Relaxed structures: TaNbW2

The amount of Zr in TaNbW2 was varied, by putting it in place of one Ta atom in cells of 32 and 16 atoms. In each cell the atoms and the lattice relaxed.

Zr substituting for Ta in TaNbW2 (P2/m), 12.5% Zr, relaxed in PBEsol (Quantum ESPRESSO):
{"group": "C2/m", "cell": {"a": 14.037, "b": 9.079, "c": 10.609, "beta": 128.41}, "sites": [["Nb", "4i", 0.1248, 0.5, 0.3747], ["Nb", "4i", 0.125, 0, 0.3753], ["Nb", "4i", 0.1255, 0.5, 0.8752], ["Nb", "4i", 0.1262, 0, 0.8744], ["Ta", "2b", 0, 0.5, 0], ["Ta", "2c", 0, 0, 0.5], ["Ta", "2d", 0, 0.5, 0.5], ["Ta", "4i", 0.2478, 0.5, 0.7477], ["Ta", "4i", 0.2495, 0, 0.7493], ["W", "8j", 0.0631, 0.2499, 0.6881], ["W", "8j", 0.0639, 0.2527, 0.1899], ["W", "8j", 0.1867, 0.2499, 0.5619], ["W", "8j", 0.1868, 0.2506, 0.062], ["Zr", "2a", 0, 0, 0]]}

Zr substituting for Ta in TaNbW2 (P2/m), 25% Zr, relaxed in PBEsol (Quantum ESPRESSO):
{"group": "C2/m", "cell": {"a": 10.633, "b": 9.08, "c": 7.028, "beta": 128.33}, "sites": [["Nb", "4i", 0.1246, 0.5, 0.7486], ["Nb", "4i", 0.1257, 0, 0.7484], ["Ta", "2b", 0, 0.5, 0], ["Ta", "4i", 0.2476, 0.5, 0.4957], ["W", "8j", 0.0621, 0.2506, 0.3737], ["W", "8j", 0.1898, 0.2526, 0.1275], ["Zr", "2a", 0, 0, 0]]}
